Relaxed structures: WPt2

In WPt2, one W atom in 9 was replaced by Ag, Pb or Bi. All runs used one cell of 27 atoms, in which the atoms and the lattice relaxed.

WPt2 (Immm), relaxed in N12 (VASP):
{"group": "Immm", "cell": {"a": 2.768, "b": 3.942, "c": 8.274}, "sites": [["Pt", "4i", 0, 0, 0.3368], ["W", "2a", 0, 0, 0]]}

WPt2 (Immm), relaxed in r2SCAN+rVV10 (our DFT code):
{"group": "Immm", "cell": {"a": 2.763, "b": 3.943, "c": 8.274}, "sites": [["Pt", "4i", 0, 0, 0.3367], ["W", "2a", 0, 0, 0]]}

Ag substituting for W in WPt2 (Immm), 1 in 9, relaxed in r2SCAN (our DFT code):
{"group": "Immm", "cell": {"a": 8.321, "b": 8.344, "c": 11.867}, "sites": [["Ag", "2a", 0, 0, 0], ["Pt", "4g", 0, 0.3415, 0], ["Pt", "8l", 0, 0.3369, 0.3316], ["Pt", "8n", 0.1669, 0.1637, 0.5], ["Pt", "16o", 0.1694, 0.1647, 0.1682], ["W", "4e", 0.1564, 0.5, 0.5], ["W", "4i", 0, 0, 0.3299], ["W", "8m", 0.1677, 0.5, 0.1654]]}

Ag substituting for W in WPt2 (Immm), 1 in 9, relaxed in PBEsol (our DFT code):
{"group": "Immm", "cell": {"a": 8.285, "b": 8.303, "c": 11.809}, "sites": [["Ag", "2a", 0, 0, 0], ["Pt", "4g", 0, 0.3414, 0], ["Pt", "8l", 0, 0.3368, 0.3321], ["Pt", "8n", 0.167, 0.1637, 0.5], ["Pt", "16o", 0.1692, 0.165, 0.1682], ["W", "4e", 0.1579, 0.5, 0.5], ["W", "4i", 0, 0, 0.3303], ["W", "8m", 0.1673, 0.5, 0.1657]]}

Ag substituting for W in WPt2 (Immm), 1 in 9, relaxed in N12 (VASP):
{"group": "Immm", "cell": {"a": 8.31, "b": 8.316, "c": 11.826}, "sites": [["Ag", "2a", 0, 0, 0], ["Pt", "4g", 0, 0.3416, 0], ["Pt", "8l", 0, 0.3368, 0.3318], ["Pt", "8n", 0.1669, 0.1637, 0.5], ["Pt", "16o", 0.1695, 0.1648, 0.1682], ["W", "4e", 0.1568, 0.5, 0.5], ["W", "4i", 0, 0, 0.33], ["W", "8m", 0.1676, 0.5, 0.1654]]}

Ag substituting for W in WPt2 (Immm), 1 in 9, relaxed in r2SCAN+rVV10 (our DFT code):
{"group": "Immm", "cell": {"a": 8.291, "b": 8.315, "c": 11.834}, "sites": [["Ag", "2a", 0, 0, 0], ["Pt", "4g", 0, 0.3413, 0], ["Pt", "8l", 0, 0.3368, 0.3317], ["Pt", "8n", 0.1668, 0.1637, 0.5], ["Pt", "16o", 0.1693, 0.1648, 0.168], ["W", "4e", 0.1569, 0.5, 0.5], ["W", "4i", 0, 0, 0.33], ["W", "8m", 0.1675, 0.5, 0.1655]]}

Ag substituting for W in WPt2 (Immm), 1 in 9, relaxed in HSE06 (our DFT code):
{"group": "Immm", "cell": {"a": 8.291, "b": 8.314, "c": 11.84}, "sites": [["Ag", "2a", 0, 0, 0], ["Pt", "4g", 0, 0.3418, 0], ["Pt", "8l", 0, 0.3372, 0.3316], ["Pt", "8n", 0.1668, 0.1636, 0.5], ["Pt", "16o", 0.1695, 0.1648, 0.1681], ["W", "4e", 0.1562, 0.5, 0.5], ["W", "4i", 0, 0, 0.3294], ["W", "8m", 0.168, 0.5, 0.1652]]}

Pb substituting for W in WPt2 (Immm), 1 in 9, relaxed in r2SCAN (our DFT code):
{"group": "Immm", "cell": {"a": 8.36, "b": 8.388, "c": 11.91}, "sites": [["Pb", "2a", 0, 0, 0], ["Pt", "4e", 0.1572, 0.5, 0.5], ["Pt", "8m", 0.1632, 0.5, 0.1682], ["Pt", "8n", 0.1638, 0.1668, 0.5], ["Pt", "16o", 0.1655, 0.1705, 0.1696], ["W", "4g", 0, 0.3496, 0], ["W", "4i", 0, 0, 0.331], ["W", "8l", 0, 0.332, 0.3348]]}

Pb substituting for W in WPt2 (Immm), 1 in 9, relaxed in PBEsol (our DFT code):
{"group": "Immm", "cell": {"a": 8.32, "b": 8.347, "c": 11.86}, "sites": [["Pb", "2a", 0, 0, 0], ["Pt", "4e", 0.1575, 0.5, 0.5], ["Pt", "8m", 0.1633, 0.5, 0.168], ["Pt", "8n", 0.1639, 0.1669, 0.5], ["Pt", "16o", 0.1657, 0.1703, 0.1697], ["W", "4g", 0, 0.3484, 0], ["W", "4i", 0, 0, 0.3313], ["W", "8l", 0, 0.3324, 0.3346]]}

Pb substituting for W in WPt2 (Immm), 1 in 9, relaxed in N12 (VASP):
{"group": "Immm", "cell": {"a": 8.33, "b": 8.377, "c": 11.873}, "sites": [["Pb", "2a", 0, 0, 0], ["Pt", "4e", 0.1572, 0.5, 0.5], ["Pt", "8m", 0.1633, 0.5, 0.1682], ["Pt", "8n", 0.1639, 0.1668, 0.5], ["Pt", "16o", 0.1656, 0.1706, 0.1697], ["W", "4g", 0, 0.3493, 0], ["W", "4i", 0, 0, 0.3313], ["W", "8l", 0, 0.3321, 0.3347]]}

Pb substituting for W in WPt2 (Immm), 1 in 9, relaxed in r2SCAN+rVV10 (our DFT code):
{"group": "Immm", "cell": {"a": 8.332, "b": 8.357, "c": 11.876}, "sites": [["Pb", "2a", 0, 0, 0], ["Pt", "4e", 0.1575, 0.5, 0.5], ["Pt", "8m", 0.1633, 0.5, 0.1682], ["Pt", "8n", 0.1639, 0.1668, 0.5], ["Pt", "16o", 0.1656, 0.1704, 0.1694], ["W", "4g", 0, 0.349, 0], ["W", "4i", 0, 0, 0.3311], ["W", "8l", 0, 0.3321, 0.3347]]}

Pb substituting for W in WPt2 (Immm), 1 in 9, relaxed in HSE06 (our DFT code):
{"group": "Immm", "cell": {"a": 8.324, "b": 8.365, "c": 11.87}, "sites": [["Pb", "2a", 0, 0, 0], ["Pt", "4e", 0.1571, 0.5, 0.5], ["Pt", "8m", 0.1629, 0.5, 0.168], ["Pt", "8n", 0.1637, 0.1668, 0.5], ["Pt", "16o", 0.1655, 0.1706, 0.1692], ["W", "4g", 0, 0.3495, 0], ["W", "4i", 0, 0, 0.3304], ["W", "8l", 0, 0.3314, 0.335]]}

Bi substituting for W in WPt2 (Immm), 1 in 9, relaxed in r2SCAN (our DFT code):
{"group": "Immm", "cell": {"a": 8.362, "b": 8.385, "c": 11.951}, "sites": [["Bi", "2a", 0, 0, 0], ["Pt", "4e", 0.1573, 0.5, 0.5], ["Pt", "8m", 0.1634, 0.5, 0.1679], ["Pt", "8n", 0.1639, 0.1671, 0.5], ["Pt", "16o", 0.1658, 0.1701, 0.1703], ["W", "4g", 0, 0.3501, 0], ["W", "4i", 0, 0, 0.3317], ["W", "8l", 0, 0.3324, 0.3347]]}

Bi substituting for W in WPt2 (Immm), 1 in 9, relaxed in PBEsol (our DFT code):
{"group": "Immm", "cell": {"a": 8.324, "b": 8.344, "c": 11.901}, "sites": [["Bi", "2a", 0, 0, 0], ["Pt", "4e", 0.1575, 0.5, 0.5], ["Pt", "8m", 0.1635, 0.5, 0.1677], ["Pt", "8n", 0.164, 0.1672, 0.5], ["Pt", "16o", 0.1659, 0.1699, 0.1704], ["W", "4g", 0, 0.3489, 0], ["W", "4i", 0, 0, 0.3319], ["W", "8l", 0, 0.3328, 0.3346]]}

Bi substituting for W in WPt2 (Immm), 1 in 9, relaxed in N12 (VASP):
{"group": "Immm", "cell": {"a": 8.335, "b": 8.374, "c": 11.912}, "sites": [["Bi", "2a", 0, 0, 0], ["Pt", "4e", 0.1572, 0.5, 0.5], ["Pt", "8m", 0.1635, 0.5, 0.1679], ["Pt", "8n", 0.164, 0.1671, 0.5], ["Pt", "16o", 0.1659, 0.1701, 0.1704], ["W", "4g", 0, 0.3498, 0], ["W", "4i", 0, 0, 0.3318], ["W", "8l", 0, 0.3325, 0.3346]]}

Bi substituting for W in WPt2 (Immm), 1 in 9, relaxed in r2SCAN+rVV10 (our DFT code):
{"group": "Immm", "cell": {"a": 8.334, "b": 8.354, "c": 11.917}, "sites": [["Bi", "2a", 0, 0, 0], ["Pt", "4e", 0.1575, 0.5, 0.5], ["Pt", "8m", 0.1635, 0.5, 0.1679], ["Pt", "8n", 0.164, 0.1671, 0.5], ["Pt", "16o", 0.1659, 0.17, 0.1701], ["W", "4g", 0, 0.3495, 0], ["W", "4i", 0, 0, 0.3318], ["W", "8l", 0, 0.3324, 0.3346]]}

Bi substituting for W in WPt2 (Immm), 1 in 9, relaxed in HSE06 (our DFT code):
{"group": "Immm", "cell": {"a": 8.323, "b": 8.363, "c": 11.909}, "sites": [["Bi", "2a", 0, 0, 0], ["Pt", "4e", 0.1571, 0.5, 0.5], ["Pt", "8m", 0.1632, 0.5, 0.1679], ["Pt", "8n", 0.1639, 0.167, 0.5], ["Pt", "16o", 0.1658, 0.1699, 0.1697], ["W", "4g", 0, 0.3501, 0], ["W", "4i", 0, 0, 0.3313], ["W", "8l", 0, 0.3317, 0.3348]]}
